Relaxed structures: PtNi4Zn

In PtNi4Zn, the spins of the Ni atoms were started parallel, alternating in sign from one plane of Ni to the next, or absent. Indices refer to the conventional cell of the ordered crystal (Cmmm). On the tetragonal axes of the simpler crystal in which Zn and Pt aren't told apart, (001) is of the type {110}. The atoms, the lattice and the sizes of the moments relaxed in each state.

PtNi4Zn (Cmmm), spins alternating (001) planes, relaxed in PBEsol (VASP):
{"group": "Cmmm", "cell": {"a": 3.611, "b": 10.635, "c": 3.616}, "sites": [["Ni", "4i", 0, 0.3255, 0], ["Ni", "4j", 0, 0.173, 0.5], ["Pt", "2a", 0, 0, 0], ["Zn", "2c", 0, 0.5, 0.5]]}

PtNi4Zn (Cmmm), no spin, relaxed in PBEsol (VASP):
{"group": "Cmmm", "cell": {"a": 3.611, "b": 10.637, "c": 3.615}, "sites": [["Ni", "4i", 0, 0.3256, 0], ["Ni", "4j", 0, 0.1729, 0.5], ["Pt", "2a", 0, 0, 0], ["Zn", "2c", 0, 0.5, 0.5]]}
